Relaxed structures: Co2Cu2In2BiSb

The Sb and Bi atoms of Co2Cu2In2BiSb were arranged in different patterns on the sites that they share. All patterns used one cell of 24 atoms with 6 of these sites, and the atoms and the lattice relaxed.

Co2Cu2In2BiSb (P1), relaxed in r2SCAN:
24
Lattice="3.9534 -0.0317 5.2458 -0.0013 6.6311 -0.0389 -7.9052 -0.0294 5.2446" pbc="T T T"
In 0 2.832 0.674
Co -1.977 1.355 1.903
Sb -0.001 6.098 1.955
Cu -3.954 2.034 3.249
Cu -0.001 2.033 3.249
In -1.977 3.786 3.298
In 1.976 3.785 3.298
Co -3.953 5.144 4.468
Co 0 5.143 4.468
Bi -5.929 0.48 4.581
Bi -1.977 0.479 4.581
Bi 1.976 0.478 4.582
In -3.952 2.802 5.919
In 0.001 2.801 5.92
Cu -5.929 4.646 5.941
Cu -1.976 4.645 5.942
Cu 1.977 4.644 5.942
Co -5.929 1.325 7.148
Co -1.976 1.324 7.148
Sb -3.954 6.068 7.2
Sb -0.001 6.067 7.201
Cu -3.953 2.003 8.494
In -1.976 3.755 8.543
Co -3.952 5.113 9.713

Co2Cu2In2BiSb (P1), relaxed in PBEsol:
24
Lattice="3.9174 -0.0303 5.2138 -0.0014 6.6082 -0.037 -7.8312 -0.0279 5.2111" pbc="T T T"
In 0 2.813 0.668
Co -1.958 1.36 1.893
Sb -0.001 6.09 1.938
Cu -3.917 2.036 3.239
Cu 0 2.035 3.239
In -1.958 3.782 3.27
In 1.958 3.781 3.271
Co -3.916 5.123 4.448
Co 0.001 5.122 4.449
Bi -5.874 0.472 4.55
Bi -1.958 0.471 4.55
Bi 1.958 0.47 4.551
In -3.915 2.784 5.88
In 0.002 2.783 5.881
Cu -5.874 4.615 5.906
Cu -1.958 4.614 5.907
Cu 1.959 4.613 5.908
Co -5.873 1.331 7.105
Co -1.957 1.33 7.106
Sb -3.916 6.061 7.15
Sb 0 6.06 7.151
Cu -3.915 2.006 8.451
In -1.957 3.753 8.483
Co -3.914 5.093 9.661

Co2Cu2In2BiSb (P1), P1 order with 67% unlike pairs, relaxed in PBEsol:
24
Lattice="3.9195 0.0239 5.2225 -0.0015 6.6036 -0.052 -7.8248 0.0265 5.2119" pbc="T T T"
In 0.048 2.769 0.687
Co -1.899 1.369 1.931
Sb -0.027 6.055 1.949
Cu -3.903 1.943 3.253
Cu 0 1.934 3.31
In -1.961 3.752 3.26
In 1.891 3.768 3.253
Co -0.056 5.175 4.423
Bi -5.913 0.495 4.532
Co -3.858 5.204 4.542
Sb -1.961 0.471 4.57
Bi 2.013 0.454 4.563
Cu 1.992 4.559 5.848
In -3.991 2.806 5.854
In 0.037 2.772 5.886
Cu -1.961 4.49 5.881
Cu -5.891 4.707 5.904
Co -2.012 1.449 7.005
Co -5.861 1.323 7.128
Sb -3.881 6.114 7.112
Bi -0.001 6.083 7.118
Cu -3.911 2.152 8.449
In -1.873 3.804 8.502
Co -3.902 5.082 9.58

Co2Cu2In2BiSb (P1), P1 order with 50% unlike pairs, relaxed in r2SCAN:
24
Lattice="3.9624 0.0202 5.2413 -0.0024 6.611 -0.0561 -7.9277 0.0246 5.2436" pbc="T T T"
In 0.034 2.783 0.669
Co -1.933 1.372 1.804
Sb -0.031 6.057 1.918
Cu -3.951 2.133 3.227
Cu 0.018 1.915 3.267
In 1.984 3.748 3.27
In -1.912 3.76 3.269
Co 0.039 5.186 4.42
Co -3.962 5.056 4.53
Bi -5.899 0.507 4.577
Bi -2.021 0.466 4.592
Sb 1.967 0.468 4.575
In 0.053 2.796 5.876
Cu -1.977 4.461 5.89
Cu 2.009 4.624 5.867
Cu -5.987 4.711 5.944
In -4.051 2.793 5.95
Co -2.032 1.482 7.121
Co -5.942 1.271 7.202
Sb -3.921 6.072 7.158
Bi -0.025 6.099 7.163
Cu -4.005 1.931 8.562
In -2.057 3.799 8.565
Co -4.01 5.261 9.683

Co2Cu2In2BiSb (P1), P1 order with 50% unlike pairs, relaxed in PBEsol:
24
Lattice="3.9283 0.0221 5.2119 -0.0008 6.5837 -0.0545 -7.858 0.0236 5.2129" pbc="T T T"
In 0.048 2.762 0.664
Co -1.918 1.383 1.802
Sb -0.035 6.044 1.904
Cu -3.916 2.14 3.218
In 1.966 3.74 3.248
In -1.887 3.755 3.246
Cu 0.023 1.911 3.258
Co 0.042 5.165 4.407
Bi -5.845 0.495 4.543
Co -3.927 5.029 4.494
Bi -2.01 0.465 4.558
Sb 1.956 0.456 4.551
In 0.045 2.774 5.839
Cu 1.994 4.573 5.842
In -4.02 2.776 5.911
Cu -1.962 4.441 5.857
Cu -5.93 4.693 5.917
Co -2.01 1.481 7.084
Sb -3.881 6.055 7.118
Bi -0.022 6.082 7.112
Co -5.889 1.265 7.157
Cu -3.971 1.932 8.518
In -2.043 3.792 8.509
Co -3.973 5.229 9.638
